Relaxed structures: RhCoPt2

Films of RhCoPt2 with (11-20) faces were cut to different thicknesses. Each has the bulk's composition, and bare surfaces. The in-plane lattice was held at the bulk's, and all atoms relaxed.

RhCoPt2 (R-3m), spin-polarized, relaxed in r2SCAN (doubtful):
{"group": "R-3m", "cell": {"a": 2.711, "c": 26.507}, "sites": [["Co", "3a", 0, 0, 0], ["Pt", "6c", 0, 0, 0.2539], ["Rh", "3b", 0, 0, 0.5]]}

The (11-20) surface of RhCoPt2 (R-3m), 4.0 Å film, spin-polarized, relaxed in PBEsol:
12
Lattice="8.8108 -0.013 0 -0.8205 4.6036 0 0 0 15.6924" pbc="T T F"
Pt 1.907 1.145 6.541
Pt 6.083 3.446 6.541
Rh 4.405 -0.006 6.608
Co -0.41 2.302 6.713
Co 0 0 7.846
Pt 6.473 1.15 7.846
Rh 3.995 2.295 7.846
Pt 1.517 3.44 7.846
Co -0.41 2.302 8.98
Rh 4.405 -0.006 9.085
Pt 1.907 1.145 9.151
Pt 6.083 3.446 9.151

The (11-20) surface of RhCoPt2 (R-3m), 4.0 Å film, spin-polarized, relaxed in r2SCAN (doubtful):
12
Lattice="8.9735 0.0094 0 -0.8239 4.6229 0 0 0 15.6924" pbc="T T F"
Rh 4.487 0.005 6.56
Pt 1.944 1.186 6.555
Pt 6.206 3.446 6.555
Co -0.412 2.311 6.713
Co 0 0 7.846
Pt 6.588 1.143 7.846
Rh 4.075 2.316 7.846
Pt 1.562 3.489 7.846
Co -0.412 2.311 8.979
Rh 4.487 0.005 9.133
Pt 1.944 1.186 9.137
Pt 6.206 3.446 9.137

The (11-20) surface of RhCoPt2 (R-3m), 5.4 Å film, spin-polarized, relaxed in PBEsol:
16
Lattice="8.8108 -0.013 0 -0.8205 4.6036 0 0 0 17.0386" pbc="T T F"
Pt 1.879 1.152 6.547
Pt 6.112 3.438 6.547
Rh 4.405 -0.006 6.655
Co -0.41 2.302 6.822
Rh 3.995 2.295 7.711
Co 0 0 7.817
Pt 6.452 1.136 7.755
Pt 1.538 3.454 7.755
Co -0.41 2.302 9.222
Rh 4.405 -0.006 9.328
Pt 1.948 1.152 9.284
Pt 6.042 3.438 9.284
Co 0 0 10.216
Rh 3.995 2.295 10.384
Pt 6.522 1.136 10.492
Pt 1.468 3.454 10.492

The (11-20) surface of RhCoPt2 (R-3m), 5.4 Å film, spin-polarized, relaxed in r2SCAN (doubtful):
16
Lattice="8.9735 0.0094 0 -0.8239 4.6229 0 0 0 17.0386" pbc="T T F"
Rh 4.487 0.005 6.582
Pt 1.91 1.177 6.55
Pt 6.239 3.456 6.55
Co -0.412 2.311 6.795
Pt 6.586 1.14 7.723
Rh 4.075 2.316 7.74
Pt 1.564 3.492 7.723
Co 0 0 7.776
Rh 4.487 0.005 9.299
Pt 1.976 1.18 9.315
Co -0.412 2.311 9.263
Pt 6.174 3.452 9.315
Co 0 0 10.243
Pt 6.651 1.144 10.488
Rh 4.075 2.316 10.456
Pt 1.498 3.488 10.488

The (11-20) surface of RhCoPt2 (R-3m), 6.7 Å film, spin-polarized, relaxed in PBEsol:
20
Lattice="8.8108 -0.013 0 -0.8205 4.6036 0 0 0 18.3848" pbc="T T F"
Rh 4.405 -0.006 6.622
Pt 1.883 1.144 6.56
Pt 6.108 3.447 6.56
Co -0.41 2.302 6.802
Pt 6.467 1.142 7.763
Rh 3.995 2.295 7.774
Pt 1.524 3.449 7.763
Co 0 0 7.882
Rh 4.405 -0.006 9.192
Pt 1.927 1.146 9.192
Co -0.41 2.302 9.192
Pt 6.063 3.444 9.192
Co 0 0 10.503
Pt 6.467 1.142 10.621
Rh 3.995 2.295 10.611
Pt 1.524 3.449 10.621
Co -0.41 2.302 11.583
Rh 4.405 -0.006 11.763
Pt 1.883 1.144 11.825
Pt 6.108 3.447 11.825

The (11-20) surface of RhCoPt2 (R-3m), 6.7 Å film, spin-polarized, relaxed in r2SCAN (doubtful):
20
Lattice="8.9735 0.0094 0 -0.8239 4.6229 0 0 0 18.3848" pbc="T T F"
Pt 1.932 1.16 6.542
Pt 6.218 3.472 6.542
Rh 4.487 0.005 6.585
Co -0.412 2.311 6.783
Co 0 0 7.723
Pt 6.584 1.161 7.747
Pt 1.565 3.471 7.747
Rh 4.075 2.316 7.757
Rh 4.487 0.005 9.192
Pt 1.929 1.134 9.192
Co -0.412 2.311 9.192
Pt 6.22 3.498 9.192
Pt 6.584 1.161 10.637
Rh 4.075 2.316 10.628
Pt 1.565 3.471 10.637
Co 0 0 10.662
Co -0.412 2.311 11.602
Rh 4.487 0.005 11.8
Pt 1.932 1.16 11.843
Pt 6.218 3.472 11.843

The (11-20) surface of RhCoPt2 (R-3m), 8.1 Å film, spin-polarized, relaxed in PBEsol:
24
Lattice="8.8108 -0.013 0 -0.8205 4.6036 0 0 0 19.731" pbc="T T F"
Pt 1.896 1.152 6.543
Pt 6.094 3.438 6.543
Rh 4.405 -0.006 6.621
Co -0.41 2.302 6.805
Co 0 0 7.85
Pt 6.47 1.14 7.768
Rh 3.995 2.295 7.824
Pt 1.52 3.451 7.768
Rh 4.405 -0.006 9.192
Pt 1.909 1.131 9.204
Co -0.41 2.302 9.217
Pt 6.082 3.459 9.204
Co 0 0 10.514
Pt 6.492 1.158 10.527
Rh 3.995 2.295 10.539
Pt 1.498 3.433 10.527
Rh 4.405 -0.006 11.908
Co -0.41 2.302 11.881
Pt 1.93 1.149 11.963
Pt 6.06 3.442 11.963
Co 0 0 12.926
Rh 3.995 2.295 13.11
Pt 6.505 1.137 13.188
Pt 1.486 3.454 13.188

The (11-20) surface of RhCoPt2 (R-3m), 8.1 Å film, spin-polarized, relaxed in r2SCAN (doubtful):
24
Lattice="8.9735 0.0094 0 -0.8239 4.6229 0 0 0 19.731" pbc="T T F"
Pt 1.915 1.167 6.527
Pt 6.235 3.466 6.527
Rh 4.487 0.005 6.564
Co -0.412 2.311 6.828
Rh 4.075 2.316 7.722
Pt 6.589 1.152 7.766
Pt 1.561 3.481 7.766
Co 0 0 7.874
Rh 4.487 0.005 9.222
Pt 1.955 1.163 9.179
Co -0.412 2.311 9.232
Pt 6.195 3.47 9.179
Co 0 0 10.499
Rh 4.075 2.316 10.509
Pt 6.607 1.158 10.552
Pt 1.543 3.474 10.552
Co -0.412 2.311 11.857
Rh 4.487 0.005 12.009
Pt 1.973 1.169 11.965
Pt 6.177 3.463 11.965
Co 0 0 12.903
Pt 6.647 1.154 13.204
Rh 4.075 2.316 13.167
Pt 1.503 3.478 13.204
